Relaxed structures: GaAl5

In GaAl5, every Ga atom was replaced by Si, In or Sn. Each began in the structure of GaAl5, and the atoms and the lattice relaxed within its symmetry.

GaAl5 (C2/m), relaxed in PBEsol (VASP) (doubtful: the k-mesh, or the interpolation on it, may be too coarse):
{"group": "C2/m", "cell": {"a": 12.376, "b": 2.908, "c": 5.596, "beta": 103.38}, "sites": [["Al", "2a", 0, 0, 0], ["Al", "4i", 0.1674, 0.5, 0.8341], ["Al", "4i", 0.1677, 0.5, 0.3324], ["Ga", "2c", 0, 0, 0.5]]}

SiAl5 (C2/m), relaxed in PBEsol (VASP) (doubtful: the k-mesh, or the interpolation on it, may be too coarse):
{"group": "C2/m", "cell": {"a": 12.068, "b": 2.821, "c": 5.726, "beta": 103.69}, "sites": [["Al", "2a", 0, 0, 0], ["Al", "4i", 0.1642, 0.5, 0.3355], ["Al", "4i", 0.1655, 0.5, 0.8297], ["Si", "2c", 0, 0, 0.5]]}

SiAl5 (C2/m), held on the lattice of GaAl5, relaxed in PBEsol (VASP) (doubtful: the k-mesh, or the interpolation on it, may be too coarse):
{"group": "C2/m", "cell": {"a": 12.376, "b": 2.907, "c": 5.597, "beta": 103.38}, "sites": [["Al", "2a", 0, 0, 0], ["Al", "4i", 0.1658, 0.5, 0.3343], ["Al", "4i", 0.1659, 0.5, 0.831], ["Si", "2c", 0, 0, 0.5]]}
